Crystal record: Mn2CoAuP2 (Pmn21)

The starting structure is that of CoWP (Pnma), with half of the Co replaced by Au and W replaced by Mn in one ordered arrangement.

Method
The geometry is from PBE (VASP, 500 eV cutoff) under symmetry constraints. Single-point runs followed with r2SCAN+rVV10 (VASP). Values from the machine-learned potential PET-OMat-S follow a separate relaxation.

Computing times, on virtual CPUs of a shared server
Method | k-points | One run
PBE (VASP) | 8×5×4 | 3.5 min on 8 CPUs
r2SCAN+rVV10 (VASP) | 8×5×4 | 12 min on 16 CPUs
PET-OMat-S | n/a | under 1 s on 1 CPU
One run is the wall time to compute the 12-atom cell from scratch, at fixed geometry with those k-points, plus any analysis of its bands, orbitals and charges, which differs between methods.

A machine-learned potential finds that this structure, once disturbed, distorts and gains at least 39 meV per atom. The density of states is a broadened average over interpolated bands, and can be 20% or more from the value at the Fermi level itself. The formation energy's elemental references include antiferromagnetic fcc Mn and orthorhombic P. The spins were started parallel, and another order may lie lower.

Structure
The crystal is orthorhombic (Pmn21). Its primitive cell in POSCAR format:
Mn2CoAuP2
1.0
3.7298 0 0
0 6.2177 0
0 0 7.1423
P Mn Co Au
4 4 2 2
Direct
0.5 0.5136 0.8761
0.5 0.9829 0.6292
0 0.0171 0.1292
0 0.4864 0.3761
0.5 0.807 0.329
0.5 0.2668 0.1619
0 0.7332 0.6619
0 0.193 0.829
0.5 0.9001 0.9363
0 0.0999 0.4363
0.5 0.3809 0.5674
0 0.6191 0.0674

Properties
Property | PBE | PET-OMat-S | r2SCAN+rVV10
Formation energy (eV/atom) | −0.127 | −0.169 | n/a
Spin moment per atom (μB) | 1.23 | n/a | 1.33
Volume per atom (Å³) | 13.80 | 13.37 | n/a
Density of states within 0.4 eV of E_F (states/eV per atom) | 0.68 | n/a | 0.40

It has no band gap in PBE, and the states at the Fermi level are mainly Mn d and Co d. In GPAW, PBE gives a formation energy of −0.082 eV/atom.

Stability
At 0 K, PET-OMat-S finds it unstable against strain.